Relaxed structures: YScGaN3

Biaxial strain was applied to YScGaN3 in the (0001) plane. Positive strain is tensile. The atoms and the rest of the lattice relaxed, so that the only stress is the imposed one.

YScGaN3 (P3m1), -1.5% biaxial strain in the (0001) plane, relaxed in PBE (VASP):
{"group": "P3m1", "cell": {"a": 3.219, "c": 7.834}, "sites": [["Ga", "1c", "2/3", "1/3", 0.6618], ["N", "1a", 0, 0, 0.8099], ["N", "1b", "1/3", "2/3", 0.5068], ["N", "1c", "2/3", "1/3", 0.179], ["Sc", "1a", 0, 0, 0.3484], ["Y", "1b", "1/3", "2/3", 0.9942]]}

YScGaN3 (P3m1), -0.75% biaxial strain in the (0001) plane, relaxed in PBE (VASP):
{"group": "P3m1", "cell": {"a": 3.243, "c": 7.806}, "sites": [["Ga", "1c", "2/3", "1/3", 0.6619], ["N", "1a", 0, 0, 0.8102], ["N", "1b", "1/3", "2/3", 0.5064], ["N", "1c", "2/3", "1/3", 0.1787], ["Sc", "1a", 0, 0, 0.3485], ["Y", "1b", "1/3", "2/3", 0.9942]]}

YScGaN3 (P3m1), +0.75% biaxial strain in the (0001) plane, relaxed in PBE (VASP):
{"group": "P3m1", "cell": {"a": 3.292, "c": 7.749}, "sites": [["Ga", "1c", "2/3", "1/3", 0.6623], ["N", "1a", 0, 0, 0.8106], ["N", "1b", "1/3", "2/3", 0.5056], ["N", "1c", "2/3", "1/3", 0.1781], ["Sc", "1a", 0, 0, 0.349], ["Y", "1b", "1/3", "2/3", 0.9945]]}

YScGaN3 (P3m1), +1.5% biaxial strain in the (0001) plane, relaxed in PBE (VASP):
{"group": "P3m1", "cell": {"a": 3.317, "c": 7.721}, "sites": [["Ga", "1c", "2/3", "1/3", 0.6624], ["N", "1a", 0, 0, 0.8109], ["N", "1b", "1/3", "2/3", 0.5051], ["N", "1c", "2/3", "1/3", 0.1778], ["Sc", "1a", 0, 0, 0.3493], ["Y", "1b", "1/3", "2/3", 0.9946]]}

YScGaN3 (P3m1), +1.5% biaxial strain in the (0001) plane, other dimensions held, relaxed in PBE (VASP):
{"group": "P3m1", "cell": {"a": 3.317, "c": 7.778}, "sites": [["Ga", "1c", "2/3", "1/3", 0.6626], ["N", "1a", 0, 0, 0.811], ["N", "1b", "1/3", "2/3", 0.5049], ["N", "1c", "2/3", "1/3", 0.1776], ["Sc", "1a", 0, 0, 0.3491], ["Y", "1b", "1/3", "2/3", 0.9948]]}
